Relaxed structures: ZrNi5Al4

One point defect at a time was put into ZrNi5Al4: Ni vacancy (site 2 of 3); Ni vacancy (site 3 of 3); Zr vacancy. The perfect cell has 40 atoms. Its lattice was held, and the atoms relaxed.

ZrNi5Al4 (P4/mmm), relaxed in PBEsol:
{"group": "P4/mmm", "cell": {"a": 2.893, "c": 14.923}, "sites": [["Al", "2g", 0, 0, 0.2163], ["Al", "2g", 0, 0, 0.4062], ["Ni", "1d", 0.5, 0.5, 0.5], ["Ni", "2h", 0.5, 0.5, 0.1264], ["Ni", "2h", 0.5, 0.5, 0.3131], ["Zr", "1a", 0, 0, 0]]}

A neutral Ni vacancy (site 2 of 3) in ZrNi5Al4 (P4/mmm), 40-atom cell, relaxed in r2SCAN (doubtful: the result may have an error that comes from the set-up or the analysis):
{"group": "I4mm", "cell": {"a": 5.798, "c": 29.912}, "sites": [["Al", "8c", 0.2417, 0.2417, 0.357], ["Al", "8c", 0.2485, 0.2485, 0.9527], ["Al", "8c", 0.2492, 0.2492, 0.142], ["Al", "8c", 0.2498, 0.2498, 0.0468], ["Ni", "2a", 0, 0, 0.0937], ["Ni", "2a", 0, 0, 0.1894], ["Ni", "2a", 0, 0, 0.4087], ["Ni", "2a", 0, 0, 0.5003], ["Ni", "2a", 0, 0, 0.5935], ["Ni", "2a", 0, 0, 0.6871], ["Ni", "2a", 0, 0, 0.8155], ["Ni", "2a", 0, 0, 0.9054], ["Ni", "2a", 0, 0, 0.9998], ["Ni", "4b", 0, 0.5, 0.0933], ["Ni", "4b", 0, 0.5, 0.1865], ["Ni", "4b", 0, 0.5, 0.313], ["Ni", "4b", 0, 0.5, 0.4056], ["Ni", "4b", 0, 0.5, 0.4996], ["Zr", "8c", 0.2475, 0.2475, 0.7507]]}

A neutral Ni vacancy (site 2 of 3) in ZrNi5Al4 (P4/mmm), 40-atom cell, relaxed in PBEsol (doubtful: the result may have an error that comes from the set-up or the analysis):
{"group": "I4mm", "cell": {"a": 5.786, "c": 29.846}, "sites": [["Al", "8c", 0.2413, 0.2413, 0.3564], ["Al", "8c", 0.2483, 0.2483, 0.9525], ["Al", "8c", 0.2493, 0.2493, 0.1425], ["Al", "8c", 0.2499, 0.2499, 0.047], ["Ni", "2a", 0, 0, 0.094], ["Ni", "2a", 0, 0, 0.1896], ["Ni", "2a", 0, 0, 0.4084], ["Ni", "2a", 0, 0, 0.5001], ["Ni", "2a", 0, 0, 0.5938], ["Ni", "2a", 0, 0, 0.6877], ["Ni", "2a", 0, 0, 0.8149], ["Ni", "2a", 0, 0, 0.9049], ["Ni", "2a", 0, 0, 0.9999], ["Ni", "4b", 0, 0.5, 0.0936], ["Ni", "4b", 0, 0.5, 0.1872], ["Ni", "4b", 0, 0.5, 0.3126], ["Ni", "4b", 0, 0.5, 0.4053], ["Ni", "4b", 0, 0.5, 0.4996], ["Zr", "8c", 0.248, 0.248, 0.7508]]}

A neutral Ni vacancy (site 3 of 3) in ZrNi5Al4 (P4/mmm), 40-atom cell, relaxed in r2SCAN (doubtful: the result may have an error that comes from the set-up or the analysis):
{"group": "I4mm", "cell": {"a": 5.798, "c": 29.912}, "sites": [["Al", "8c", 0.2435, 0.2435, 0.4523], ["Al", "8c", 0.2451, 0.2451, 0.3597], ["Al", "8c", 0.2487, 0.2487, 0.0464], ["Al", "8c", 0.25, 0.25, 0.6413], ["Ni", "2a", 0, 0, 0.093], ["Ni", "2a", 0, 0, 0.1863], ["Ni", "2a", 0, 0, 0.3109], ["Ni", "2a", 0, 0, 0.5023], ["Ni", "2a", 0, 0, 0.5931], ["Ni", "2a", 0, 0, 0.6861], ["Ni", "2a", 0, 0, 0.815], ["Ni", "2a", 0, 0, 0.9075], ["Ni", "2a", 0, 0, 0.9987], ["Ni", "4b", 0, 0.5, 0.0927], ["Ni", "4b", 0, 0.5, 0.1863], ["Ni", "4b", 0, 0.5, 0.315], ["Ni", "4b", 0, 0.5, 0.4069], ["Ni", "4b", 0, 0.5, 0.499], ["Zr", "8c", 0.2491, 0.2491, 0.7505]]}

A neutral Ni vacancy (site 3 of 3) in ZrNi5Al4 (P4/mmm), 40-atom cell, relaxed in PBEsol (doubtful: the result may have an error that comes from the set-up or the analysis):
{"group": "I4mm", "cell": {"a": 5.786, "c": 29.846}, "sites": [["Al", "8c", 0.2434, 0.2434, 0.4521], ["Al", "8c", 0.2452, 0.2452, 0.3592], ["Al", "8c", 0.2485, 0.2485, 0.0465], ["Al", "8c", 0.2499, 0.2499, 0.6418], ["Ni", "2a", 0, 0, 0.0934], ["Ni", "2a", 0, 0, 0.187], ["Ni", "2a", 0, 0, 0.3106], ["Ni", "2a", 0, 0, 0.5022], ["Ni", "2a", 0, 0, 0.5933], ["Ni", "2a", 0, 0, 0.6867], ["Ni", "2a", 0, 0, 0.8144], ["Ni", "2a", 0, 0, 0.9072], ["Ni", "2a", 0, 0, 0.9986], ["Ni", "4b", 0, 0.5, 0.093], ["Ni", "4b", 0, 0.5, 0.1869], ["Ni", "4b", 0, 0.5, 0.3145], ["Ni", "4b", 0, 0.5, 0.4066], ["Ni", "4b", 0, 0.5, 0.4989], ["Zr", "8c", 0.249, 0.249, 0.7505]]}

A neutral Zr vacancy in ZrNi5Al4 (P4/mmm), 40-atom cell, relaxed in r2SCAN (doubtful: the result may have an error that comes from the set-up or the analysis):
{"group": "I4/mmm", "cell": {"a": 5.798, "c": 29.912}, "sites": [["Al", "4e", 0, 0, 0.1066], ["Al", "4e", 0, 0, 0.2029], ["Al", "4e", 0, 0, 0.2973], ["Al", "4e", 0, 0, 0.3923], ["Al", "8g", 0, 0.5, 0.1078], ["Al", "8g", 0, 0.5, 0.2029], ["Ni", "8f", 0.25, 0.25, 0.25], ["Ni", "16m", 0.2478, 0.2478, 0.4377], ["Ni", "16m", 0.2492, 0.2492, 0.1563], ["Zr", "2b", 0, 0, 0.5], ["Zr", "4c", 0, 0.5, 0]]}

A neutral Zr vacancy in ZrNi5Al4 (P4/mmm), 40-atom cell, relaxed in PBEsol (doubtful: the result may have an error that comes from the set-up or the analysis):
{"group": "I4/mmm", "cell": {"a": 5.786, "c": 29.846}, "sites": [["Al", "4e", 0, 0, 0.1062], ["Al", "4e", 0, 0, 0.2027], ["Al", "4e", 0, 0, 0.2975], ["Al", "4e", 0, 0, 0.3931], ["Al", "8g", 0, 0.5, 0.1072], ["Al", "8g", 0, 0.5, 0.2027], ["Ni", "8f", 0.25, 0.25, 0.25], ["Ni", "16m", 0.249, 0.249, 0.4385], ["Ni", "16m", 0.2493, 0.2493, 0.1558], ["Zr", "2b", 0, 0, 0.5], ["Zr", "4c", 0, 0.5, 0]]}
